Ti2Sn3SSe9 (Cm)

The starting structure is that of SnSe2 (P-3m1), with 2/5 of the Sn replaced by Ti and 1/10 of the Se replaced by S in one ordered arrangement.

Method
Structure relaxed by rVV10 in our DFT code. Also run on that structure: the hybrid HSE06+D3(BJ) (our DFT code) and r2SCAN+D3(BJ) (VASP).

Computing times, on virtual CPUs of a shared AMD EPYC server
Method | k-points | One run
rVV10 (our DFT code) | 8×5×2 | 2.4 min on 2 CPUs
r2SCAN+D3(BJ) (VASP) | 8×5×2 | not given
HSE06+D3(BJ) (our DFT code) | 8×5×2 | 5.2 min on 8 CPUs
HSE03 (our DFT code) | 8×5×2 | 2.9 min on 8 CPUs
One run is the wall time to compute the 15-atom cell from scratch, at fixed geometry with those k-points, plus any analysis of its bands, orbitals and charges, which differs between methods.

The formation energy's elemental references include the S8 molecule. HSE06+D3(BJ) tends to make a metal's bands too wide and its moments too large, so a GGA is often nearer to measurement. The density of states is a broadened average over interpolated bands, and can be 20% or more from the value at the Fermi level itself. The geometry comes from the rVV10 functional, which tends to make lattice constants too large, by up to about 3%.

Properties
Property | Method and value
Formation energy (eV/atom) | rVV10 gives −0.591
Volume per atom (Å³) | rVV10 gives 25.12
Density of states within 0.4 eV of E_F (states/eV per atom) | rVV10 gives 0.40, HSE06+D3(BJ) gives 0.21, r2SCAN+D3(BJ) gives 0.32

It has no band gap in rVV10, and the states at the Fermi level are mainly Se p. It has none in HSE06+D3(BJ) or HSE03 either.

Structure
data_Ti2Sn3SSe9
_symmetry_space_group_name_H-M 'Cm'
_symmetry_Int_Tables_number 8
_cell_length_a 13.662
_cell_length_b 3.762
_cell_length_c 14.737
_cell_angle_alpha 90
_cell_angle_beta 95.8
_cell_angle_gamma 90
loop_
_atom_site_label
_atom_site_fract_x
_atom_site_fract_y
_atom_site_fract_z
S1 0.7591 0 0.7209
Ti1 0.6145 0 0.7983
Ti2 0.7987 0 0.4058
Se1 0.4395 0 0.8684
Se2 0.3692 0 0.5159
Se3 0.0262 0 0.6926
Se4 0.9643 0 0.3295
Se5 0.6294 0 0.469
Se6 0.5766 0 0.1227
Se7 0.2286 0 0.2918
Se8 0.1782 0 0.9113
Se9 0.8238 0 0.0757
Sn1 0.0028 0 0.9967
Sn2 0.1921 0 0.6017
Sn3 0.3971 0 0.1995